Relaxed structures: Nb2SSe3

In Nb2SSe3, every Nb atom was replaced by V, Ta or W. Each began in the structure of Nb2SSe3, and the atoms and the lattice relaxed within its symmetry.

Nb2SSe3 (P3m1), relaxed in PBE+D3(BJ) (GPAW):
{"group": "P3m1", "cell": {"a": 3.391, "c": 12.004}, "sites": [["Nb", "1b", "1/3", "2/3", 0.2597], ["Nb", "1b", "1/3", "2/3", 0.7462], ["S", "1a", 0, 0, 0.3845], ["Se", "1a", 0, 0, 0.1173], ["Se", "1c", "2/3", "1/3", 0.6053], ["Se", "1c", "2/3", "1/3", 0.8868]]}

V2SSe3 (P3m1), spin-polarized, relaxed in PBE+D3(BJ) (GPAW):
{"group": "P3m1", "cell": {"a": 3.267, "c": 11.769}, "sites": [["S", "1a", 0, 0, 0.3807], ["Se", "1a", 0, 0, 0.1233], ["Se", "1c", "2/3", "1/3", 0.6091], ["Se", "1c", "2/3", "1/3", 0.8802], ["V", "1b", "1/3", "2/3", 0.262], ["V", "1b", "1/3", "2/3", 0.7447]]}

Ta2SSe3 (P3m1), relaxed in PBE+D3(BJ) (GPAW):
{"group": "P3m1", "cell": {"a": 3.393, "c": 12.212}, "sites": [["S", "1a", 0, 0, 0.383], ["Se", "1a", 0, 0, 0.1192], ["Se", "1c", "2/3", "1/3", 0.6074], ["Se", "1c", "2/3", "1/3", 0.8847], ["Ta", "1b", "1/3", "2/3", 0.2596], ["Ta", "1b", "1/3", "2/3", 0.7462]]}

W2SSe3 (P3m1), relaxed in PBE+D3(BJ) (GPAW):
{"group": "P3m1", "cell": {"a": 3.252, "c": 12.744}, "sites": [["S", "1a", 0, 0, 0.3784], ["Se", "1a", 0, 0, 0.1249], ["Se", "1c", "2/3", "1/3", 0.6132], ["Se", "1c", "2/3", "1/3", 0.8789], ["W", "1b", "1/3", "2/3", 0.2586], ["W", "1b", "1/3", "2/3", 0.7461]]}

V2SSe3 (P3m1), held on the lattice of Nb2SSe3, spin-polarized, relaxed in PBE+D3(BJ) (GPAW):
{"group": "P3m1", "cell": {"a": 3.391, "c": 12.004}, "sites": [["S", "1a", 0, 0, 0.3764], ["Se", "1a", 0, 0, 0.1278], ["Se", "1c", "2/3", "1/3", 0.6135], ["Se", "1c", "2/3", "1/3", 0.8755], ["V", "1b", "1/3", "2/3", 0.2624], ["V", "1b", "1/3", "2/3", 0.7444]]}
